Relaxed structures: RbI

The crystal structure of RbI was changed from rocksalt to P63/mmc, zinc blende or CsCl type. The composition was held, and the atoms and the lattice relaxed within each structure's symmetry.

RbI (Fm-3m), relaxed in r2SCAN (VASP):
{"group": "Fm-3m", "cell": {"a": 7.404}, "sites": [["I", "4b", 0, 0, 0.5], ["Rb", "4a", 0, 0, 0]]}

RbI (Fm-3m), relaxed in LDA (GPAW):
{"group": "Fm-3m", "cell": {"a": 7.106}, "sites": [["I", "4b", 0, 0, 0.5], ["Rb", "4a", 0, 0, 0]]}

RbI (P63/mmc), relaxed in r2SCAN (VASP):
{"group": "P6_3/mmc", "cell": {"a": 5.109, "c": 8.99}, "sites": [["I", "2c", "1/3", "2/3", 0.25], ["Rb", "2a", 0, 0, 0]]}

RbI (P63/mmc), relaxed in PBEsol (VASP):
{"group": "P6_3/mmc", "cell": {"a": 5.03, "c": 8.884}, "sites": [["I", "2c", "1/3", "2/3", 0.25], ["Rb", "2a", 0, 0, 0]]}

RbI (P63/mmc), relaxed in LDA (GPAW):
{"group": "P6_3/mmc", "cell": {"a": 4.889, "c": 8.674}, "sites": [["I", "2c", "1/3", "2/3", 0.25], ["Rb", "2a", 0, 0, 0]]}

RbI (F-43m), relaxed in r2SCAN (VASP):
{"group": "F-43m", "cell": {"a": 8.299}, "sites": [["I", "4d", 0.25, 0.25, 0.75], ["Rb", "4a", 0, 0, 0]]}

RbI (F-43m), relaxed in PBEsol (VASP):
{"group": "F-43m", "cell": {"a": 8.185}, "sites": [["I", "4d", 0.25, 0.25, 0.75], ["Rb", "4a", 0, 0, 0]]}

RbI (F-43m), relaxed in LDA (GPAW):
{"group": "F-43m", "cell": {"a": 7.976}, "sites": [["I", "4d", 0.25, 0.25, 0.75], ["Rb", "4a", 0, 0, 0]]}
